Monoclinic AuAg7InSn from first principles

The starting structure is that of Ag4In (R-3m), with 1/8 of the Ag replaced by Au and 1/2 of the In replaced by Sn in one ordered arrangement.

How was it computed?
The geometry is from r2SCAN (VASP, 450 eV cutoff) under symmetry constraints. Values from PBEsol (VASP) and the machine-learned potential SevenNet-0 follow a separate relaxation.

Computing times, on virtual CPUs of a shared Intel Xeon server
Method | k-points | One run
r2SCAN (VASP) | 7×11×3 | not given
r2SCAN (GPAW) | 7×11×3 | 6.4 min on 8 CPUs
PBEsol (VASP) | 7×11×3 | not given
SevenNet-0 | n/a | under 1 s on 1 CPU
One run is the wall time to compute the 10-atom cell from scratch, at fixed geometry with those k-points, plus any analysis of its bands, orbitals and charges, which differs between methods.

The density of states is a broadened average over interpolated bands, and can be 20% or more from the value at the Fermi level itself. The k-mesh alone can make changes of about 3% in the density of states, so its trend here is hardly resolved.

Where are the atoms?
{"space_group": "Pm (No. 6)", "abc_angstrom": [5.101, 3.146, 11.866], "angles": [90, 96.72, 90], "sites": [["Ag", "1a", 0.607, 0, 0.7885], ["Ag", "1a", 0.2039, 0, 0.5971], ["Ag", "1a", 0.7966, 0, 0.4038], ["Ag", "1a", 0.3884, 0, 0.2107], ["Ag", "1b", 0.7053, 0.5, 0.5961], ["Ag", "1b", 0.2967, 0.5, 0.4043], ["Ag", "1b", 0.8893, 0.5, 0.212], ["In", "1b", 0.5003, 0.5, 0.0037], ["Sn", "1a", 0.9977, 0, 0.993], ["Au", "1b", 0.1147, 0.5, 0.7909]]}

What is known of its stability?
At 0 K, SevenNet-0 finds no imaginary vibration in a supercell of 80 atoms. In r2SCAN it is unstable against its elements.

What does the calculation predict?
Property | r2SCAN | PBEsol | SevenNet-0
Formation energy (eV/atom) | 0.054 | 0.038 | 0.019
Volume per atom (Å³) | 18.91 | 18.17 | 19.49
Bulk modulus (GPa) | n/a | n/a | 73
Density of states at E_F (states/eV per atom) | 0.29 | 0.31 | n/a

It has no band gap in r2SCAN. SCAN in the program VASP has no result, as its relaxation didn't settle in 14 steps.